Computed properties of SnSiMoO6 (R3)

The starting structure is that of SnP2S6 (R3), with S replaced by O and P replaced by equal parts of Si and Mo in one ordered arrangement.

Structure relaxed by rev-vdW-DF2 in the program VASP. Also run on that structure: MS2 (VASP).

Computing times, on virtual CPUs of a shared server
Method | k-points | One run
rev-vdW-DF2 (VASP) | 8×8×8 | 2.3 min on 12 CPUs
MS2 (VASP) | 8×8×8 | 4 min on 12 CPUs
One run is the wall time to compute the 9-atom cell from scratch, at fixed geometry with those k-points, plus any analysis of its bands, orbitals and charges, which differs between methods.

The density of states is a broadened average over interpolated bands, and can be 20% or more from the value at the Fermi level itself. The spins were started parallel, and another order may lie lower.

data_SnSiMoO6
_symmetry_space_group_name_H-M 'R3'
_symmetry_Int_Tables_number 146
_cell_length_a 5.072
_cell_length_b 5.072
_cell_length_c 13.853
_cell_angle_alpha 90
_cell_angle_beta 90
_cell_angle_gamma 120
loop_
_atom_site_label
_atom_site_fract_x
_atom_site_fract_y
_atom_site_fract_z
O1 0.3956 0.0542 0.055
O2 0.0296 0.6663 0.237
Si1 0 0 0.6351
Mo1 0 0 0.8301
Sn1 0 0 0.3245

Band gap (eV): rev-vdW-DF2 gives 0.00, MS2 gives 0.34
Formation energy (eV/atom): rev-vdW-DF2 gives −2.016
Spin moment per atom (μB): rev-vdW-DF2 gives 0.22, MS2 gives 0.22
Volume per atom (Å³): rev-vdW-DF2 gives 11.43
Density of states at E_F (states/eV per atom): rev-vdW-DF2 gives 0.36

It has no band gap in rev-vdW-DF2, and the states at the Fermi level are mainly Mo d and O p.